Relaxed structures: ZrPtSi

In ZrPtSi, every Pt atom was replaced by Ni, Mo or Pd. Each began in the structure of ZrPtSi, and the atoms and the lattice relaxed within its symmetry.

ZrNiSi (Pnma), held on the lattice of ZrPtSi, relaxed in r2SCAN (VASP):
{"group": "Pnma", "cell": {"a": 6.629, "b": 3.915, "c": 7.565}, "sites": [["Ni", "4c", 0.1362, 0.25, 0.4406], ["Si", "4c", 0.2258, 0.75, 0.6092], ["Zr", "4c", 0.0156, 0.25, 0.8111]]}

ZrNiSi (Pnma), held on the lattice of ZrPtSi, relaxed in PBEsol (VASP):
{"group": "Pnma", "cell": {"a": 6.579, "b": 3.89, "c": 7.536}, "sites": [["Ni", "4c", 0.1379, 0.25, 0.44], ["Si", "4c", 0.2257, 0.75, 0.6108], ["Zr", "4c", 0.0168, 0.25, 0.8124]]}
